Relaxed structures: NaLiGaH2

In NaLiGaH2, one Ga atom in 5 was replaced by Si or Zn. All runs used one cell of 25 atoms, in which the atoms and the lattice relaxed.

NaLiGaH2 (I4mm), relaxed in PBE (GPAW) (doubtful):
{"group": "I4mm", "cell": {"a": 3.012, "c": 14.38}, "sites": [["Ga", "2a", 0, 0, 0.9755], ["H", "2a", 0, 0, 0.2009], ["H", "2a", 0, 0, 0.8465], ["Li", "2a", 0, 0, 0.3266], ["Na", "2a", 0, 0, 0.6506]]}

Si substituting for Ga in NaLiGaH2 (I4mm), 1 in 5, relaxed in PBE (GPAW):
{"group": "I4", "cell": {"a": 6.741, "c": 14.147}, "sites": [["Ga", "8c", 0.1027, 0.3058, 0.5252], ["H", "2a", 0, 0, 0.1448], ["H", "2a", 0, 0, 0.8007], ["H", "8c", 0.0997, 0.2983, 0.298], ["H", "8c", 0.1017, 0.2986, 0.6551], ["Li", "2a", 0, 0, 0.6715], ["Li", "8c", 0.1046, 0.3074, 0.1705], ["Na", "2a", 0, 0, 0.3563], ["Na", "8c", 0.1008, 0.3005, 0.85], ["Si", "2a", 0, 0, 0.0315]]}

Zn substituting for Ga in NaLiGaH2 (I4mm), 1 in 5, relaxed in PBE (GPAW) (doubtful):
{"group": "I4", "cell": {"a": 6.693, "c": 14.516}, "sites": [["Ga", "8c", 0.1039, 0.299, 0.523], ["H", "2a", 0, 0, 0.1578], ["H", "2a", 0, 0, 0.7962], ["H", "8c", 0.0999, 0.3012, 0.2995], ["H", "8c", 0.1043, 0.3006, 0.6513], ["Li", "2a", 0, 0, 0.6724], ["Li", "8c", 0.0974, 0.2959, 0.175], ["Na", "2a", 0, 0, 0.348], ["Na", "8c", 0.0994, 0.2983, 0.8501], ["Zn", "2a", 0, 0, 0.03]]}
